Tetragonal CsLiMnTe2 from first principles

The starting structure is a calculated one, made by putting other elements into a structure from the Materials Project or the Crystallography Open Database and relaxing it with the learned potential PET-OMat.

Structure relaxed by HSE06 in our DFT code. Also run on that structure: G0W0@r2SCAN (VASP). Relaxed separately: r2SCAN (our DFT code).

Computing times, on virtual CPUs of a shared AMD EPYC server
Method | k-points | One run
HSE06 (our DFT code) | 4×4×4 | 92 s on 2 CPUs
r2SCAN (our DFT code) | 6×6×6 | 82 s on 1 CPU
LAK (VASP) | 6×6×6 | not given
MS-B86bl (VASP) | 6×6×6 | not given
HSEsol (our DFT code) | 4×4×4 | 1.9 min on 2 CPUs
G0W0@r2SCAN (VASP) | 4×4×4 | not given
evGW0@r2SCAN (VASP) | 2×2×2 | not given
PBEsol+DMFT (w2dynamics) | 8×8×8 | not given
One run is the wall time to compute the 5-atom cell from scratch, at fixed geometry with those k-points, plus any analysis of its bands, orbitals and charges, which differs between methods. Semilocal runs correct the energies, forces and stresses of HSE06 (our DFT code) and HSEsol (our DFT code) for a coarse k-mesh, and a single run's time leaves them out. DMFT's k-points and times are for primitive cells, which can have fewer atoms, and one run covers its bands and all the iterations of its loop.

The G0W0@r2SCAN gap is rough, as its basis and k-mesh aren't fully converged. Spin-orbit coupling is left out of the properties listed below, though the crystal holds Te. The formation energy's elemental references include antiferromagnetic fcc Mn. The HSE06 k-mesh is coarse, which can put its gap about 0.05 eV off. Bulk CsLiMnTe2 was computed with parallel spins. At its relaxed geometry under PBEsol, the lower of two antiparallel starts ends about 155 meV per magnetic atom lower, so the moment, gap and stability given are not the ground state's.

Tetragonal, I-4m2 (No. 119), with a = 4.615 Å, c = 15.723 Å
Li 2c (0, 1/2, 1/4)
Mn 2d (1/2, 0, 1/4)
Te 4e (0, 0, 0.3501)
Cs 2a (0, 0, 0)

Band gap (eV): HSE06 gives 2.26, G0W0@r2SCAN gives 3.03, r2SCAN gives 1.42
Formation energy (eV/atom): HSE06 gives −1.109, r2SCAN gives −1.105
Spin moment per atom (μB): HSE06 gives 1.00, r2SCAN gives 1.00
Volume per atom (Å³): HSE06 gives 33.49, r2SCAN gives 33.12
Harmonic-mean electron mass (m_e): r2SCAN gives 1.080
Harmonic-mean hole mass (m_e): r2SCAN gives 0.74

The self-consistent evGW0@r2SCAN in the program VASP gives a band gap of 3.00 eV. The hybrid HSEsol in our DFT code disagrees on the harmonic-mean electron mass, giving 0.651 m_e. Local-orbital PBEsol in the program SIESTA disagrees on the harmonic-mean hole mass, giving 0.45 m_e. Dynamical mean-field theory (PBEsol+DMFT in w2dynamics; U = 6 eV and J = 0.76 eV on Mn d; a static U of 2 eV on Te p) describes the paramagnet at 600 K. Such results depend on U and J, and a gap is typically 0.6 eV off. The paramagnet is an insulator, whose states are 8% Mn d just below the gap and 19% just above. It has a gap of about 2.7 eV and unscreened d moments of up to 4.8 μB.

At 0 K, HSE06 finds no imaginary vibration at the zone centre.